Relaxed structures: Nb3AsP2

The P and As atoms of Nb3AsP2 were arranged in different patterns on the sites that they share. All patterns used one cell of 12 atoms with 6 of these sites, and the atoms and the lattice relaxed.

Nb3AsP2 (C2), relaxed in LDA (GPAW):
{"group": "C2", "cell": {"a": 4.723, "b": 11.317, "c": 7.445, "beta": 107.99}, "sites": [["As", "4c", 0.1662, 0.4994, 0.8353], ["Nb", "2a", 0, 0.172, 0], ["Nb", "2b", 0, 0.4147, 0.5], ["Nb", "4c", 0.1625, 0.9137, 0.8277], ["Nb", "4c", 0.1734, 0.6688, 0.3354], ["P", "2a", 0, 0.7497, 0], ["P", "2b", 0, 0.9987, 0.5], ["P", "4c", 0.1698, 0.2485, 0.3344]]}

Nb3AsP2 (C2), relaxed in optB88-vdW (CP2K):
{"group": "C2", "cell": {"a": 4.823, "b": 11.631, "c": 7.604, "beta": 108.02}, "sites": [["As", "4c", 0.1663, 0.4997, 0.8354], ["Nb", "2a", 0, 0.1722, 0], ["Nb", "2b", 0, 0.4144, 0.5], ["Nb", "4c", 0.1623, 0.9132, 0.827], ["Nb", "4c", 0.174, 0.6687, 0.3358], ["P", "2a", 0, 0.75, 0], ["P", "2b", 0, 0.9987, 0.5], ["P", "4c", 0.1699, 0.2487, 0.3345]]}

Nb3AsP2 (Fdd2), relaxed in LDA (GPAW):
{"group": "Fdd2", "cell": {"a": 4.725, "b": 14.172, "c": 11.302}, "sites": [["As", "8a", 0, 0, 0.4185], ["Nb", "8a", 0, 0, 0.834], ["Nb", "16b", 0.0073, 0.1684, 0.3383], ["P", "16b", 0.0044, 0.1653, 0.9189]]}

Nb3AsP2 (Fdd2), relaxed in optB88-vdW (CP2K):
{"group": "Fdd2", "cell": {"a": 4.821, "b": 14.458, "c": 11.645}, "sites": [["As", "8a", 0, 0, 0.9135], ["Nb", "8a", 0, 0, 0.4987], ["Nb", "16b", 0.0074, 0.3314, 0.494], ["P", "16b", 0.0043, 0.3347, 0.913]]}

Nb3AsP2 (Cc), relaxed in PBEsol (VASP):
{"group": "Cc", "cell": {"a": 4.757, "b": 14.261, "c": 6.158, "beta": 112.69}, "sites": [["As", "4a", 0.2906, 0.0422, 0.9986], ["Nb", "4a", 0.3705, 0.4571, 0.6635], ["Nb", "4a", 0.3803, 0.1289, 0.6612], ["Nb", "4a", 0.3805, 0.2111, 0.1672], ["P", "4a", 0.2964, 0.3753, 0.9999], ["P", "4a", 0.2976, 0.2925, 0.5017]]}

Nb3AsP2 (Cc), relaxed in LDA (GPAW):
{"group": "Cc", "cell": {"a": 4.727, "b": 14.172, "c": 6.122, "beta": 112.67}, "sites": [["As", "4a", 0.2936, 0.4578, 0.5014], ["Nb", "4a", 0.2042, 0.289, 0.3329], ["Nb", "4a", 0.2043, 0.3712, 0.8387], ["Nb", "4a", 0.2137, 0.0429, 0.8364], ["P", "4a", 0.287, 0.2075, 0.9984], ["P", "4a", 0.2881, 0.1247, 0.5001]]}

Nb3AsP2 (Cc), relaxed in optB88-vdW (CP2K):
{"group": "Cc", "cell": {"a": 4.824, "b": 14.458, "c": 6.298, "beta": 112.47}, "sites": [["As", "4a", 0.2902, 0.0422, 0.9977], ["Nb", "4a", 0.3706, 0.4569, 0.6641], ["Nb", "4a", 0.3804, 0.2113, 0.1678], ["Nb", "4a", 0.3811, 0.1292, 0.6616], ["P", "4a", 0.2963, 0.3753, 0.9994], ["P", "4a", 0.2972, 0.2925, 0.5015]]}
